Relaxed structures: AgBiO2

A uniaxial stress strained AgBiO2 along [001]. Positive strain is tensile. Indices refer to the conventional cell of the ordered crystal (C2/m). The atoms and the rest of the lattice relaxed, so that the only stress is the imposed one.

AgBiO2 (C2/m), -1.2% uniaxial strain along [001], relaxed in PBEsol (VASP):
{"group": "C2/m", "cell": {"a": 12.434, "b": 3.555, "c": 6.533, "beta": 98.28}, "sites": [["Ag", "2a", 0, 0, 0], ["Ag", "2d", 0, 0.5, 0.5], ["Bi", "4i", 0.2405, 0, 0.741], ["O", "4i", 0.1614, 0, 0.1163], ["O", "4i", 0.1633, 0.5, 0.5123]]}

AgBiO2 (C2/m), +1.2% uniaxial strain along [001], relaxed in PBEsol (VASP):
{"group": "C2/m", "cell": {"a": 12.365, "b": 3.527, "c": 6.693, "beta": 98.3}, "sites": [["Ag", "2a", 0, 0, 0], ["Ag", "2d", 0, 0.5, 0.5], ["Bi", "4i", 0.2409, 0, 0.7386], ["O", "4i", 0.1614, 0, 0.1201], ["O", "4i", 0.164, 0.5, 0.51]]}

AgBiO2 (C2/m), +2.4% uniaxial strain along [001], relaxed in PBEsol (VASP):
{"group": "C2/m", "cell": {"a": 12.338, "b": 3.515, "c": 6.772, "beta": 98.18}, "sites": [["Ag", "2a", 0, 0, 0], ["Ag", "2d", 0, 0.5, 0.5], ["Bi", "4i", 0.2414, 0, 0.7373], ["O", "4i", 0.1608, 0, 0.1234], ["O", "4i", 0.1643, 0.5, 0.5099]]}

AgBiO2 (C2/m), +2.4% uniaxial strain along [001], other dimensions held, relaxed in PBEsol (VASP):
{"group": "C2/m", "cell": {"a": 12.403, "b": 3.54, "c": 6.772, "beta": 98.48}, "sites": [["Ag", "2a", 0, 0, 0], ["Ag", "2d", 0, 0.5, 0.5], ["Bi", "4i", 0.2431, 0, 0.737], ["O", "4i", 0.1605, 0, 0.123], ["O", "4i", 0.1641, 0.5, 0.5106]]}
